Computed properties of Ga2CrAlO6 (R3)

Ga2CrAlO6 was built from In2CrAlO6 (R3) by replacing In by Ga.

How was it computed?
The geometry is from PBEsol (VASP, 520 eV cutoff) under symmetry constraints. Single-point runs followed with the hybrid HSE06 (our DFT code). Values from the machine-learned potential SevenNet-l3i5 follow a separate relaxation.

Computing times, on virtual CPUs of a shared AMD EPYC server
Method | k-points | One run
PBEsol (VASP) | 6×6×6 | not given
r2SCAN (our DFT code) | 6×6×6 | 38 s on 1 CPU
OFR2 (VASP) | 6×6×6 | not given
HSE06 (our DFT code) | 3×3×3 | 44 s on 1 CPU
DD-RSH-CAM (our DFT code) | 3×3×3 | 67 s on 1 CPU
SevenNet-l3i5 | n/a | under 1 s on 1 CPU
PBEsol+DMFT (w2dynamics) | 8×8×8 | not given
One run is the wall time to compute the 10-atom cell from scratch, at fixed geometry with those k-points, plus any analysis of its bands, orbitals and charges, which differs between methods. One run of DD-RSH-CAM (our DFT code) leaves out the run for its permittivity. DMFT's k-points and times are for primitive cells, which can have fewer atoms, and one run covers its bands and all the iterations of its loop.

Bulk Ga2CrAlO6 was computed with parallel spins. At its relaxed geometry under PBEsol, one antiparallel start ends within 15 meV per magnetic atom, so the true order is left open.

Where are the atoms?
The crystal is trigonal (R3). Its primitive cell in POSCAR format:
Ga2CrAlO6
1.0
2.4709 1.4266 4.4425
-2.4709 1.4266 4.4425
0 -2.8531 4.4425
O Al Cr Ga
6 1 1 2
Direct
0.0651 0.3975 0.6844
0.3975 0.6844 0.0651
0.6844 0.0651 0.3975
0.888 0.5765 0.1744
0.5765 0.1744 0.888
0.1744 0.888 0.5765
0.7832 0.7832 0.7832
0.2851 0.2851 0.2851
0.991 0.991 0.991
0.492 0.492 0.492

What is known of its stability?
At 0 K, PBEsol finds no imaginary vibration at the zone centre.

What does the calculation predict?
Method | Band gap (eV) | Formation energy (eV/atom) | Spin moment per atom (μB) | Volume per atom (Å³)
PBEsol | 1.93 | −2.249 | 0.30 | 9.40
HSE06 | 4.77 | n/a | 0.30 | n/a
SevenNet-l3i5 | n/a | n/a | n/a | 9.77

In PBEsol the valence edge is mainly Cr d and O p; the conduction edge is mainly Ga s and O s. The hybrid DD-RSH-CAM in our DFT code disagrees on the band gap, giving 6.71 eV. Dynamical mean-field theory (PBEsol+DMFT in w2dynamics; U = 5.7 eV and J = 0.7 eV on Cr d; a static U of 8 eV on O p) describes the paramagnet at 600 K. Such results depend on U and J, and a gap is typically 0.6 eV off. The paramagnet is an insulator, whose states are 79% Cr d just below the gap and 76% just above. It has a gap of about 3.2 eV and unscreened d moments of up to 2.9 μB.